Relaxed structures: ZrTe5

A uniaxial stress strained ZrTe5 along [001]. Positive strain is tensile. The atoms and the rest of the lattice relaxed, so that the only stress is the imposed one.

ZrTe5 (Cmcm), relaxed in r2SCAN+D3(BJ) (VASP):
{"group": "Cmcm", "cell": {"a": 4.016, "b": 14.747, "c": 13.675}, "sites": [["Te", "4c", 0, 0.167, 0.25], ["Te", "8f", 0, 0.2888, 0.5651], ["Te", "8f", 0, 0.4323, 0.1492], ["Zr", "4c", 0, 0.182, 0.75]]}

ZrTe5 (Cmcm), relaxed in SCAN+rVV10 (VASP):
{"group": "Cmcm", "cell": {"a": 4.018, "b": 14.82, "c": 13.552}, "sites": [["Te", "4c", 0, 0.1692, 0.25], ["Te", "8f", 0, 0.2887, 0.5664], ["Te", "8f", 0, 0.4321, 0.1478], ["Zr", "4c", 0, 0.1805, 0.75]]}

ZrTe5 (Cmcm), relaxed in LDA (SIESTA):
{"group": "Cmcm", "cell": {"a": 3.969, "b": 14.277, "c": 13.587}, "sites": [["Te", "4c", 0, 0.1587, 0.25], ["Te", "8f", 0, 0.2935, 0.5652], ["Te", "8f", 0, 0.4308, 0.1468], ["Zr", "4c", 0, 0.1846, 0.75]]}

ZrTe5 (Cmcm), -1.5% uniaxial strain along [001], relaxed in r2SCAN+D3(BJ) (VASP):
{"group": "Cmcm", "cell": {"a": 4.031, "b": 14.776, "c": 13.47}, "sites": [["Te", "4c", 0, 0.1682, 0.25], ["Te", "8f", 0, 0.2888, 0.5654], ["Te", "8f", 0, 0.4331, 0.1476], ["Zr", "4c", 0, 0.1805, 0.75]]}

ZrTe5 (Cmcm), -1.5% uniaxial strain along [001], relaxed in rev-vdW-DF2 (Quantum ESPRESSO):
{"group": "Cmcm", "cell": {"a": 4.031, "b": 14.702, "c": 13.505}, "sites": [["Te", "4c", 0, 0.1648, 0.25], ["Te", "8f", 0, 0.2909, 0.5657], ["Te", "8f", 0, 0.4313, 0.146], ["Zr", "4c", 0, 0.1818, 0.75]]}

ZrTe5 (Cmcm), -1.5% uniaxial strain along [001], relaxed in SCAN+rVV10 (VASP):
{"group": "Cmcm", "cell": {"a": 4.034, "b": 14.848, "c": 13.349}, "sites": [["Te", "4c", 0, 0.1702, 0.25], ["Te", "8f", 0, 0.289, 0.5666], ["Te", "8f", 0, 0.4327, 0.1462], ["Zr", "4c", 0, 0.1793, 0.75]]}

ZrTe5 (Cmcm), -1.5% uniaxial strain along [001], relaxed in LDA (SIESTA):
{"group": "Cmcm", "cell": {"a": 3.986, "b": 14.315, "c": 13.383}, "sites": [["Te", "4c", 0, 0.1603, 0.25], ["Te", "8f", 0, 0.2934, 0.5655], ["Te", "8f", 0, 0.4318, 0.1452], ["Zr", "4c", 0, 0.1827, 0.75]]}

ZrTe5 (Cmcm), -0.75% uniaxial strain along [001], relaxed in r2SCAN+D3(BJ) (VASP):
{"group": "Cmcm", "cell": {"a": 4.023, "b": 14.762, "c": 13.572}, "sites": [["Te", "4c", 0, 0.1676, 0.25], ["Te", "8f", 0, 0.2888, 0.5653], ["Te", "8f", 0, 0.4327, 0.1484], ["Zr", "4c", 0, 0.1813, 0.75]]}

ZrTe5 (Cmcm), -0.75% uniaxial strain along [001], relaxed in rev-vdW-DF2 (Quantum ESPRESSO):
{"group": "Cmcm", "cell": {"a": 4.022, "b": 14.685, "c": 13.607}, "sites": [["Te", "4c", 0, 0.1641, 0.25], ["Te", "8f", 0, 0.2909, 0.5655], ["Te", "8f", 0, 0.4309, 0.1468], ["Zr", "4c", 0, 0.1826, 0.75]]}

ZrTe5 (Cmcm), -0.75% uniaxial strain along [001], relaxed in SCAN+rVV10 (VASP):
{"group": "Cmcm", "cell": {"a": 4.026, "b": 14.837, "c": 13.451}, "sites": [["Te", "4c", 0, 0.1697, 0.25], ["Te", "8f", 0, 0.2888, 0.5665], ["Te", "8f", 0, 0.4323, 0.147], ["Zr", "4c", 0, 0.1799, 0.75]]}

ZrTe5 (Cmcm), -0.75% uniaxial strain along [001], relaxed in LDA (SIESTA):
{"group": "Cmcm", "cell": {"a": 3.977, "b": 14.295, "c": 13.485}, "sites": [["Te", "4c", 0, 0.1595, 0.25], ["Te", "8f", 0, 0.2935, 0.5653], ["Te", "8f", 0, 0.4313, 0.146], ["Zr", "4c", 0, 0.1837, 0.75]]}

ZrTe5 (Cmcm), +0.75% uniaxial strain along [001], relaxed in r2SCAN+D3(BJ) (VASP):
{"group": "Cmcm", "cell": {"a": 4.009, "b": 14.734, "c": 13.777}, "sites": [["Te", "4c", 0, 0.1665, 0.25], ["Te", "8f", 0, 0.2887, 0.565], ["Te", "8f", 0, 0.4319, 0.15], ["Zr", "4c", 0, 0.1827, 0.75]]}

ZrTe5 (Cmcm), +0.75% uniaxial strain along [001], relaxed in rev-vdW-DF2 (Quantum ESPRESSO):
{"group": "Cmcm", "cell": {"a": 4.007, "b": 14.655, "c": 13.813}, "sites": [["Te", "4c", 0, 0.1628, 0.25], ["Te", "8f", 0, 0.2909, 0.5653], ["Te", "8f", 0, 0.43, 0.1485], ["Zr", "4c", 0, 0.1843, 0.75]]}

ZrTe5 (Cmcm), +0.75% uniaxial strain along [001], relaxed in SCAN+rVV10 (VASP):
{"group": "Cmcm", "cell": {"a": 4.011, "b": 14.808, "c": 13.654}, "sites": [["Te", "4c", 0, 0.1692, 0.25], ["Te", "8f", 0, 0.2884, 0.5664], ["Te", "8f", 0, 0.4323, 0.1486], ["Zr", "4c", 0, 0.1806, 0.75]]}

ZrTe5 (Cmcm), +0.75% uniaxial strain along [001], relaxed in LDA (SIESTA):
{"group": "Cmcm", "cell": {"a": 3.958, "b": 14.267, "c": 13.689}, "sites": [["Te", "4c", 0, 0.1578, 0.25], ["Te", "8f", 0, 0.2939, 0.565], ["Te", "8f", 0, 0.4299, 0.1477], ["Zr", "4c", 0, 0.186, 0.75]]}

ZrTe5 (Cmcm), +1.5% uniaxial strain along [001], relaxed in r2SCAN+D3(BJ) (VASP):
{"group": "Cmcm", "cell": {"a": 4.0, "b": 14.73, "c": 13.88}, "sites": [["Te", "4c", 0, 0.1658, 0.25], ["Te", "8f", 0, 0.289, 0.5648], ["Te", "8f", 0, 0.4312, 0.1509], ["Zr", "4c", 0, 0.1839, 0.75]]}

ZrTe5 (Cmcm), +1.5% uniaxial strain along [001], relaxed in rev-vdW-DF2 (Quantum ESPRESSO):
{"group": "Cmcm", "cell": {"a": 3.996, "b": 14.65, "c": 13.916}, "sites": [["Te", "4c", 0, 0.1617, 0.25], ["Te", "8f", 0, 0.2915, 0.5651], ["Te", "8f", 0, 0.4289, 0.1493], ["Zr", "4c", 0, 0.1859, 0.75]]}

ZrTe5 (Cmcm), +1.5% uniaxial strain along [001], relaxed in SCAN+rVV10 (VASP):
{"group": "Cmcm", "cell": {"a": 4.001, "b": 14.802, "c": 13.756}, "sites": [["Te", "4c", 0, 0.1674, 0.25], ["Te", "8f", 0, 0.2889, 0.5659], ["Te", "8f", 0, 0.4307, 0.1495], ["Zr", "4c", 0, 0.1827, 0.75]]}

ZrTe5 (Cmcm), +1.5% uniaxial strain along [001], relaxed in LDA (SIESTA):
{"group": "Cmcm", "cell": {"a": 3.944, "b": 14.256, "c": 13.791}, "sites": [["Te", "4c", 0, 0.1566, 0.25], ["Te", "8f", 0, 0.2946, 0.5649], ["Te", "8f", 0, 0.4289, 0.1485], ["Zr", "4c", 0, 0.1875, 0.75]]}

ZrTe5 (Cmcm), +1.5% uniaxial strain along [001], other dimensions held, relaxed in r2SCAN+D3(BJ) (VASP):
{"group": "Cmcm", "cell": {"a": 4.016, "b": 14.747, "c": 13.88}, "sites": [["Te", "4c", 0, 0.1666, 0.25], ["Te", "8f", 0, 0.2886, 0.5649], ["Te", "8f", 0, 0.4313, 0.1509], ["Zr", "4c", 0, 0.1835, 0.75]]}

ZrTe5 (Cmcm), +1.5% uniaxial strain along [001], other dimensions held, relaxed in rev-vdW-DF2 (Quantum ESPRESSO):
{"group": "Cmcm", "cell": {"a": 4.014, "b": 14.669, "c": 13.916}, "sites": [["Te", "4c", 0, 0.1625, 0.25], ["Te", "8f", 0, 0.291, 0.5651], ["Te", "8f", 0, 0.429, 0.1494], ["Zr", "4c", 0, 0.1854, 0.75]]}

ZrTe5 (Cmcm), +1.5% uniaxial strain along [001], other dimensions held, relaxed in SCAN+rVV10 (VASP):
{"group": "Cmcm", "cell": {"a": 4.018, "b": 14.82, "c": 13.756}, "sites": [["Te", "4c", 0, 0.1682, 0.25], ["Te", "8f", 0, 0.2884, 0.5659], ["Te", "8f", 0, 0.4308, 0.1495], ["Zr", "4c", 0, 0.1823, 0.75]]}

ZrTe5 (Cmcm), +1.5% uniaxial strain along [001], other dimensions held, relaxed in LDA (SIESTA):
{"group": "Cmcm", "cell": {"a": 3.969, "b": 14.276, "c": 13.791}, "sites": [["Te", "4c", 0, 0.1578, 0.25], ["Te", "8f", 0, 0.2938, 0.565], ["Te", "8f", 0, 0.4292, 0.1486], ["Zr", "4c", 0, 0.1867, 0.75]]}
